Hexagonal HoVPd from first principles

The starting structure is that of HfPdGa (P-62c), with Hf replaced by Ho, and Ga replaced by V.

VASP relaxed the atoms and the lattice in PBE, with PBE PAW potentials (V_pv, Pd, Ho_3), a 520 eV cutoff, Gaussian smearing of 0.1 eV and 5×5×3 k-points along the computed cell's own vectors. The spins are collinear and spin–orbit coupling is left out, so no moment has an orbital part. An atom's moment is the part within a sphere round it, so the atoms' moments needn't add up to the cell's. In a test, a search of spin orders like the one below ended with antiparallel spins for three in four known antiferromagnets, and with parallel ones for seven in eight ferromagnets.

Computing times, on virtual CPUs of a shared Intel Xeon server
Method | k-points | Work | Runs | Total CPU time
PBE (VASP) | 5×5×3 | 1 cell of 18 atoms, relaxed | 10 | 5.8 h
A total includes any relaxation, mostly from another method's geometry, and further runs for band edges, spin states, other properties or references, whose cells and meshes can differ.

The atoms moved far, or the cell changed much in shape, as it relaxed. So its bonds may not be those of the starting structure. The 4f electrons of Ho are frozen in the core, as in Ho³⁺, so no computed moment includes theirs. By Hund's rules the free ion has 10 μB, from spin and orbit together, and a crystal's field can lower that. The PBE formation energy is against the pure elements, each relaxed by the same method, and has no fitted corrections. In a test on known compounds, such values lay typically 0.05 eV per atom from measured enthalpies, and over 0.18 in one case of ten. It doesn't show whether the crystal is stable against other compounds.

The crystal is hexagonal (P-62m). Its 18-atom cell in JSON:
{"lattice_angstrom": [[6.6099, 0.0, 0.0], [-3.3049, 5.7243, 0.0], [0.0, 0.0, 9.3267]], "species": ["V", "V", "V", "V", "V", "V", "Pd", "Pd", "Pd", "Pd", "Pd", "Pd", "Ho", "Ho", "Ho", "Ho", "Ho", "Ho"], "fractional": [[0.7887, 0.0, 0.5], [0.2113, 0.2113, 0.0], [0.0, 0.7887, 0.0], [0.0, 0.7887, 0.5], [0.2113, 0.2113, 0.5], [0.7887, 0.0, 0.0], [0.3333, 0.6667, 0.0], [0.3333, 0.6667, 0.5], [0.6667, 0.3333, 0.0], [0.6667, 0.3333, 0.5], [0.0, 0.0, 0.25], [0.0, 0.0, 0.75], [0.0, 0.421, 0.75], [0.579, 0.579, 0.75], [0.421, 0.0, 0.75], [0.0, 0.421, 0.25], [0.579, 0.579, 0.25], [0.421, 0.0, 0.25]]}

Spin moments in μB, without the 4f electrons of Ho, in the same order of atoms:
PBE: 0.38 −0.38 −0.38 0.38 0.38 −0.38 −0.01 0.01 −0.01 0.01 0.00 0.00 0.00 0.00 0.00 0.00 0.00 0.00

Property | Method and value
Net spin moment of the 18-atom cell, without the 4f electrons of Ho | PBE gives 0.00 μB
Formation energy | PBE gives −0.252 eV/atom
Volume | PBE gives 19.61 Å³ per atom

In PBE the state given has antiparallel spins that cancel, and no gap or one of under 0.1 eV. Its spins started with sizes of 2.5 μB on V. The crystal was first relaxed from a start with parallel spins, and two other patterns of signs were then tried at that geometry. The lower lay 3 meV per atom of V below the first state, so it was relaxed in its turn and is the one given. The first had no atom with a moment of 0.1 μB or more, with a net moment of 0.03 μB for this cell. So small a difference leaves the true order open. The relaxation kept the symmetry of the atoms and their starting spins. Any distortions of under 0.02 Å were then averaged out. The crystal started in the space group P-62c and ended in P-62m. That change may belong to this one state at 0 K, and need not be seen in a sample.